Relaxed structures: CoAl

A uniaxial stress strained CoAl along [110]. Positive strain is tensile. The atoms and the rest of the lattice relaxed, so that the only stress is the imposed one.

CoAl (Pm-3m), relaxed in BLYP (VASP):
{"group": "Pm-3m", "cell": {"a": 2.879}, "sites": [["Al", "1a", 0, 0, 0], ["Co", "1b", 0.5, 0.5, 0.5]]}

CoAl (Pm-3m), +0.75% uniaxial strain along [110], relaxed in PBEsol (our DFT code):
{"group": "Cmmm", "cell": {"a": 3.99, "b": 4.022, "c": 2.815}, "sites": [["Al", "2a", 0, 0, 0], ["Co", "2c", 0, 0.5, 0.5]]}

CoAl (Pm-3m), +0.75% uniaxial strain along [110], relaxed in BLYP (VASP):
{"group": "Cmmm", "cell": {"a": 4.069, "b": 4.102, "c": 2.871}, "sites": [["Al", "2a", 0, 0, 0], ["Co", "2c", 0, 0.5, 0.5]]}

CoAl (Pm-3m), +0.75% uniaxial strain along [110], relaxed in r2SCAN (our DFT code):
{"group": "Cmmm", "cell": {"a": 3.99, "b": 4.023, "c": 2.817}, "sites": [["Al", "2a", 0, 0, 0], ["Co", "2c", 0, 0.5, 0.5]]}

CoAl (Pm-3m), +0.75% uniaxial strain along [110], relaxed in PBE (CP2K):
{"group": "Cmmm", "cell": {"a": 4.018, "b": 4.049, "c": 2.834}, "sites": [["Al", "2a", 0, 0, 0], ["Co", "2c", 0, 0.5, 0.5]]}

CoAl (Pm-3m), +1.5% uniaxial strain along [110], relaxed in PBEsol (our DFT code):
{"group": "Cmmm", "cell": {"a": 3.988, "b": 4.052, "c": 2.808}, "sites": [["Al", "2a", 0, 0, 0], ["Co", "2c", 0, 0.5, 0.5]]}

CoAl (Pm-3m), +1.5% uniaxial strain along [110], relaxed in BLYP (VASP):
{"group": "Cmmm", "cell": {"a": 4.066, "b": 4.133, "c": 2.864}, "sites": [["Al", "2a", 0, 0, 0], ["Co", "2c", 0, 0.5, 0.5]]}

CoAl (Pm-3m), +1.5% uniaxial strain along [110], relaxed in r2SCAN (our DFT code):
{"group": "Cmmm", "cell": {"a": 3.988, "b": 4.053, "c": 2.81}, "sites": [["Al", "2a", 0, 0, 0], ["Co", "2c", 0, 0.5, 0.5]]}

CoAl (Pm-3m), +1.5% uniaxial strain along [110], relaxed in PBE (CP2K):
{"group": "Cmmm", "cell": {"a": 4.017, "b": 4.079, "c": 2.826}, "sites": [["Al", "2a", 0, 0, 0], ["Co", "2c", 0, 0.5, 0.5]]}

CoAl (Pm-3m), +2.25% uniaxial strain along [110], relaxed in PBEsol (our DFT code):
{"group": "Cmmm", "cell": {"a": 3.986, "b": 4.081, "c": 2.801}, "sites": [["Al", "2a", 0, 0, 0], ["Co", "2c", 0, 0.5, 0.5]]}

CoAl (Pm-3m), +2.25% uniaxial strain along [110], relaxed in BLYP (VASP):
{"group": "Cmmm", "cell": {"a": 4.063, "b": 4.163, "c": 2.857}, "sites": [["Al", "2a", 0, 0, 0], ["Co", "2c", 0, 0.5, 0.5]]}

CoAl (Pm-3m), +2.25% uniaxial strain along [110], relaxed in r2SCAN (our DFT code):
{"group": "Cmmm", "cell": {"a": 3.986, "b": 4.083, "c": 2.804}, "sites": [["Al", "2a", 0, 0, 0], ["Co", "2c", 0, 0.5, 0.5]]}

CoAl (Pm-3m), +2.25% uniaxial strain along [110], relaxed in PBE (CP2K):
{"group": "Cmmm", "cell": {"a": 4.015, "b": 4.109, "c": 2.819}, "sites": [["Al", "2a", 0, 0, 0], ["Co", "2c", 0, 0.5, 0.5]]}

CoAl (Pm-3m), +2.25% uniaxial strain along [110], other dimensions held, relaxed in PBEsol (our DFT code):
{"group": "Cmmm", "cell": {"a": 3.992, "b": 4.081, "c": 2.823}, "sites": [["Al", "2a", 0, 0, 0], ["Co", "2c", 0, 0.5, 0.5]]}

CoAl (Pm-3m), +2.25% uniaxial strain along [110], other dimensions held, relaxed in BLYP (VASP):
{"group": "Cmmm", "cell": {"a": 4.072, "b": 4.163, "c": 2.879}, "sites": [["Al", "2a", 0, 0, 0], ["Co", "2c", 0, 0.5, 0.5]]}

CoAl (Pm-3m), +2.25% uniaxial strain along [110], other dimensions held, relaxed in r2SCAN (our DFT code):
{"group": "Cmmm", "cell": {"a": 3.993, "b": 4.083, "c": 2.823}, "sites": [["Al", "2a", 0, 0, 0], ["Co", "2c", 0, 0.5, 0.5]]}

CoAl (Pm-3m), +2.25% uniaxial strain along [110], other dimensions held, relaxed in PBE (CP2K):
{"group": "Cmmm", "cell": {"a": 4.019, "b": 4.109, "c": 2.842}, "sites": [["Al", "2a", 0, 0, 0], ["Co", "2c", 0, 0.5, 0.5]]}
